Crystal record: Pb4AsI5 (C2/m)

The starting structure is a calculated one from the Alexandria database (agm006067195).

How was it computed?
HSE06: hybrid DFT (our DFT code), gave the structure
r2SCAN: meta-GGA DFT (our DFT code), relaxed for itself
HISS+SOC: hybrid DFT (our DFT code), at the HSE06 geometry
PET-MAD-S 1.6+D3(BJ): machine-learned potential, relaxed for itself

Computing times, on virtual CPUs of a shared AMD EPYC server
Method | k-points | One run
HSE06 (our DFT code) | 5×3×5 | 62 s on 6 CPUs
HSE06 (VASP) | 4×2×4 | not given
r2SCAN (our DFT code) | 5×3×5 | 99 s on 1 CPU
LAK (VASP) | 5×3×5 | not given
TASK (VASP) | 5×3×5 | not given
HISS+SOC (our DFT code) | 4×2×4 | 4.5 min on 12 CPUs
PET-MAD-S 1.6+D3(BJ) | n/a | under 1 s on 1 CPU
One run is the wall time to compute the 10-atom cell from scratch, at fixed geometry with those k-points, plus any analysis of its bands, orbitals and charges, which differs between methods. Semilocal runs correct the energies, forces and stresses of HSE06 (VASP) and HISS+SOC (our DFT code) for a coarse k-mesh, and a single run's time leaves them out.

The formation energy's elemental references include the I2 molecule. HISS is a doubly range-separated hybrid on PBE, with exact exchange only at middle range.

Where are the atoms?
Monoclinic, C2/m (No. 12), with a = 20.176 Å, b = 4.541 Å, c = 9.132 Å, β = 103.1°
As 2a (0, 0, 0)
I 2c (0, 0, 1/2), 4i (0.3329, 0, 0.168), 4i (0.6632, 0, 0.333)
Pb 4i (0.1505, 0, 0.078), 4i (0.5006, 0, 0.226)

What does the calculation predict?
Property | HSE06 | r2SCAN | HISS+SOC | PET-MAD-S 1.6+D3(BJ)
Band gap (eV) | 1.26 | 1.09 | 0.75 | n/a
Formation energy (eV/atom) | −0.629 | −0.728 | n/a | −0.781
Volume per atom (Å³) | 40.74 | 40.27 | n/a | 38.63
Bulk modulus (GPa) | n/a | n/a | n/a | 20
Harmonic-mean electron mass (m_e) | n/a | 0.209 | 0.133 | n/a
Harmonic-mean hole mass (m_e) | n/a | 0.25 | 0.17 | n/a

In HSE06 the gap is nearly direct; the valence edge is mainly As p, Pb s and I p; the conduction edge is mainly Pb p. BLYP in the program VASP disagrees on the volume per atom, giving 46.26 Å³. TASK in the program VASP disagrees on the band gap, giving 1.74 eV.

What is known of its stability?
At 0 K, PBEsol in our DFT code finds no imaginary vibration at the zone centre, though BLYP in the program VASP finds it unstable, with imaginary vibration at the zone centre (down to 37i cm⁻¹).